Relaxed structures: NiCu

The outermost plane of Cu on both faces of a (001) film of NiCu was replaced by Co, Ag or Pt. The film has 8 atoms in its cell. They relaxed, at the in-plane lattice that an earlier step gave it.

A (001) film of NiCu, about 8 Å thick ({10-11} on the underlying hexagonal axes), spin-polarized, relaxed in PBEsol (VASP):
8
Lattice="4.7163 -0.0001 0 -0.6475 2.3852 0 0 0 20.3561" pbc="T T F"
Cu 1.861 1.786 6.699
Ni 3.718 1.009 8.042
Ni 1.234 0.335 8.469
Cu 2.429 1.94 9.951
Cu 0.051 1.294 10.405
Ni 1.894 0.514 11.887
Ni 3.479 2.225 12.314
Cu 0.62 1.449 13.657

A (001) film of NiCu, about 8 Å thick ({10-11} on the underlying hexagonal axes), with Co for the outermost Cu, spin-polarized, relaxed in PBEsol (VASP) (doubtful: the cells may differ in a second way, such as a distortion that only some of them made, so their differences needn't come from the stated change):
8
Lattice="4.7163 -0.0001 0 -0.6475 2.3852 0 0 0 19.9648" pbc="T T F"
Co 1.625 1.722 7.024
Ni 3.981 1.081 7.289
Ni 1.015 0.276 8.815
Cu 2.721 2.019 9.2
Cu -0.24 1.215 10.764
Ni 2.113 0.574 11.15
Ni 3.216 2.154 12.676
Co 0.855 1.513 12.941

A (001) film of NiCu, about 8 Å thick ({10-11} on the underlying hexagonal axes), with Co for the outermost Cu, spin-polarized, relaxed in vdW-DF-cx (SIESTA) (doubtful: the cells may differ in a second way, such as a distortion that only some of them made, so their differences needn't come from the stated change):
8
Lattice="4.7163 -0.0001 0 -0.6475 2.3852 0 0 0 19.9648" pbc="T T F"
Co 1.616 1.719 7.008
Ni 3.989 1.083 7.263
Ni 1.016 0.276 8.821
Cu 2.729 2.021 9.187
Cu -0.248 1.213 10.777
Ni 2.112 0.573 11.144
Ni 3.208 2.151 12.702
Co 0.865 1.515 12.957

A (001) film of NiCu, about 8 Å thick ({10-11} on the underlying hexagonal axes), with Ag for the outermost Cu, spin-polarized, relaxed in PBEsol (VASP):
8
Lattice="4.7163 -0.0001 0 -0.6475 2.3852 0 0 0 19.9648" pbc="T T F"
Ag 1.785 1.765 6.19
Ni 3.702 1.005 7.853
Ni 1.243 0.337 8.269
Cu 2.426 1.939 9.77
Cu 0.054 1.295 10.195
Ni 1.885 0.512 11.695
Ni 3.495 2.229 12.112
Ag 0.695 1.469 13.775

A (001) film of NiCu, about 8 Å thick ({10-11} on the underlying hexagonal axes), with Ag for the outermost Cu, spin-polarized, relaxed in vdW-DF-cx (SIESTA):
8
Lattice="4.7163 -0.0001 0 -0.6475 2.3852 0 0 0 19.9648" pbc="T T F"
Ag 1.612 1.718 6.165
Ni 3.651 0.991 7.767
Ni 1.181 0.321 8.309
Cu 2.442 1.943 9.717
Cu 0.039 1.291 10.247
Ni 1.947 0.529 11.655
Ni 3.546 2.243 12.198
Ag 0.869 1.516 13.8

A (001) film of NiCu, about 8 Å thick ({10-11} on the underlying hexagonal axes), with Pt for the outermost Cu, spin-polarized, relaxed in PBEsol (VASP) (doubtful: the cells may differ in a second way, such as a distortion that only some of them made, so their differences needn't come from the stated change):
8
Lattice="4.7163 -0.0001 0 -0.6475 2.3852 0 0 0 19.9648" pbc="T T F"
Pt 1.625 1.722 6.843
Ni 4.006 1.088 7.206
Ni 0.991 0.269 8.845
Cu 2.73 2.022 9.191
Cu -0.25 1.213 10.774
Ni 2.137 0.58 11.119
Ni 3.191 2.147 12.759
Pt 0.855 1.513 13.122

A (001) film of NiCu, about 8 Å thick ({10-11} on the underlying hexagonal axes), with Pt for the outermost Cu, spin-polarized, relaxed in vdW-DF-cx (SIESTA) (doubtful: the cells may differ in a second way, such as a distortion that only some of them made, so their differences needn't come from the stated change):
8
Lattice="4.7163 -0.0001 0 -0.6475 2.3852 0 0 0 19.9648" pbc="T T F"
Pt 1.622 1.721 6.809
Ni 4.006 1.088 7.198
Ni 0.994 0.27 8.838
Cu 2.728 2.021 9.186
Cu -0.247 1.213 10.778
Ni 2.135 0.579 11.126
Ni 3.191 2.147 12.767
Pt 0.859 1.514 13.155
